Computed properties of In8AsPSb6 (Imm2)

In8AsPSb6 was modelled from In4AsSb3 (Amm2; itself made from InSb by substitution) by replacing 50% of the As by P in an ordered pattern.

How was it computed?
Structure relaxed by r2SCAN in the program VASP. Relaxed separately: PBE (VASP) and the machine-learned potential SevenNet-l3i5.

Computing times, on virtual CPUs of a shared server
Method | k-points | One run
r2SCAN (VASP) | 4×4×4 | not given
r2SCAN (GPAW) | 4×4×4 | 35 min on 8 CPUs
PBE (VASP) | 4×4×4 | not given
SevenNet-l3i5 | n/a | under 1 s on 1 CPU
One run is the wall time to compute the 16-atom cell from scratch, at fixed geometry with those k-points, plus any analysis of its bands, orbitals and charges, which differs between methods.

The formation energy's elemental references include orthorhombic P.

Where are the atoms?
The crystal is orthorhombic (Imm2). Its primitive cell in POSCAR format:
In8AsPSb6
1.0
4.5371 -4.5438 6.4276
-4.5371 4.5438 6.4276
-4.5371 -4.5438 -6.4276
P As In Sb
1 1 8 6
Direct
0.3751 0.1251 0.75
0.3758 0.6258 0.25
0.0005 0.0007 0.0002
0.0005 0.5002 0.4998
0.492 0.0065 0.9854
0.4936 0.5042 0.4894
0.0211 0.0065 0.5146
0.0148 0.5042 0.0106
0.4895 0.4847 0.9952
0.4895 0.9943 0.5048
0.8741 0.6254 0.2494
0.8741 0.1247 0.7487
0.376 0.6254 0.7513
0.376 0.1247 0.2506
0.8738 0.6238 0.75
0.8735 0.1235 0.25

What is known of its stability?
At 0 K, SevenNet-l3i5 finds no imaginary vibration at the zone centre.

What does the calculation predict?
Formation energy (eV/atom): r2SCAN gives −0.248, PBE gives −0.123, SevenNet-l3i5 gives −0.133
Volume per atom (Å³): r2SCAN gives 33.13, PBE gives 34.29, SevenNet-l3i5 gives 34.41
Bulk modulus (GPa): SevenNet-l3i5 gives 41

It has no band gap in r2SCAN.